Relaxed structures: CaScCu2Ga2

One point defect at a time was put into CaScCu2Ga2: Ca vacancy; Ga-on-Sc antisite; Cu vacancy. The perfect cell has 36 atoms. Its lattice was held, and the atoms relaxed.

A neutral Ca vacancy in CaScCu2Ga2 (P-3m1), 36-atom cell, relaxed in r2SCAN:
{"group": "P-31m", "cell": {"a": 7.455, "c": 13.811}, "sites": [["Ca", "1b", 0, 0, 0.5], ["Ca", "2c", "1/3", "2/3", 0], ["Ca", "2d", "1/3", "2/3", 0.5], ["Cu", "6k", 0, 0.3337, 0.6533], ["Cu", "6k", 0, 0.336, 0.1548], ["Ga", "6k", 0, 0.3294, 0.8527], ["Ga", "6k", 0, 0.3332, 0.3504], ["Sc", "2e", 0, 0, 0.2472], ["Sc", "4h", "1/3", "2/3", 0.2489]]}

A neutral Ca vacancy in CaScCu2Ga2 (P-3m1), 36-atom cell, relaxed in PBEsol:
{"group": "P-31m", "cell": {"a": 7.416, "c": 13.602}, "sites": [["Ca", "1b", 0, 0, 0.5], ["Ca", "2c", "1/3", "2/3", 0], ["Ca", "2d", "1/3", "2/3", 0.5], ["Cu", "6k", 0, 0.3337, 0.6528], ["Cu", "6k", 0, 0.3363, 0.1529], ["Ga", "6k", 0, 0.3287, 0.8543], ["Ga", "6k", 0, 0.3331, 0.3504], ["Sc", "2e", 0, 0, 0.2469], ["Sc", "4h", "1/3", "2/3", 0.2485]]}

A neutral Ga-on-Sc antisite in CaScCu2Ga2 (P-3m1), 36-atom cell, relaxed in r2SCAN:
{"group": "P-31m", "cell": {"a": 7.455, "c": 13.811}, "sites": [["Ca", "2e", 0, 0, 0.2505], ["Ca", "4h", "1/3", "2/3", 0.2482], ["Cu", "6k", 0, 0.3217, 0.4094], ["Cu", "6k", 0, 0.3336, 0.9028], ["Ga", "1b", 0, 0, 0.5], ["Ga", "6k", 0, 0.3332, 0.1005], ["Ga", "6k", 0, 0.337, 0.6022], ["Sc", "1a", 0, 0, 0], ["Sc", "2c", "1/3", "2/3", 0], ["Sc", "2d", "1/3", "2/3", 0.5]]}

A neutral Ga-on-Sc antisite in CaScCu2Ga2 (P-3m1), 36-atom cell, relaxed in PBEsol:
{"group": "P-31m", "cell": {"a": 7.416, "c": 13.602}, "sites": [["Ca", "2e", 0, 0, 0.251], ["Ca", "4h", "1/3", "2/3", 0.2483], ["Cu", "6k", 0, 0.3229, 0.4075], ["Cu", "6k", 0, 0.3335, 0.9015], ["Ga", "1b", 0, 0, 0.5], ["Ga", "6k", 0, 0.3332, 0.1011], ["Ga", "6k", 0, 0.3375, 0.603], ["Sc", "1a", 0, 0, 0], ["Sc", "2c", "1/3", "2/3", 0], ["Sc", "2d", "1/3", "2/3", 0.5]]}

A neutral Cu vacancy in CaScCu2Ga2 (P-3m1), 36-atom cell, relaxed in r2SCAN:
{"group": "P31m", "cell": {"a": 7.455, "c": 13.811}, "sites": [["Ca", "3c", 0, 0.3324, 0.0022], ["Ca", "3c", 0, 0.3403, 0.4991], ["Cu", "1a", 0, 0, 0.3483], ["Cu", "2b", "1/3", "2/3", 0.3463], ["Cu", "2b", "1/3", "2/3", 0.8489], ["Cu", "3c", 0, 0.6655, 0.6557], ["Cu", "3c", 0, 0.6668, 0.1526], ["Ga", "1a", 0, 0, 0.1505], ["Ga", "1a", 0, 0, 0.6355], ["Ga", "2b", "1/3", "2/3", 0.1493], ["Ga", "2b", "1/3", "2/3", 0.6535], ["Ga", "3c", 0, 0.6527, 0.8479], ["Ga", "3c", 0, 0.6676, 0.351], ["Sc", "3c", 0, 0.3145, 0.7487], ["Sc", "3c", 0, 0.334, 0.2502]]}

A neutral Cu vacancy in CaScCu2Ga2 (P-3m1), 36-atom cell, relaxed in PBEsol:
{"group": "P31m", "cell": {"a": 7.416, "c": 13.602}, "sites": [["Ca", "3c", 0, 0.3338, 0.0021], ["Ca", "3c", 0, 0.34, 0.4993], ["Cu", "1a", 0, 0, 0.3496], ["Cu", "2b", "1/3", "2/3", 0.3476], ["Cu", "2b", "1/3", "2/3", 0.85], ["Cu", "3c", 0, 0.6663, 0.6543], ["Cu", "3c", 0, 0.667, 0.1518], ["Ga", "1a", 0, 0, 0.1507], ["Ga", "1a", 0, 0, 0.6374], ["Ga", "2b", "1/3", "2/3", 0.1491], ["Ga", "2b", "1/3", "2/3", 0.6519], ["Ga", "3c", 0, 0.6587, 0.8483], ["Ga", "3c", 0, 0.6678, 0.3517], ["Sc", "3c", 0, 0.3194, 0.748], ["Sc", "3c", 0, 0.3342, 0.2503]]}
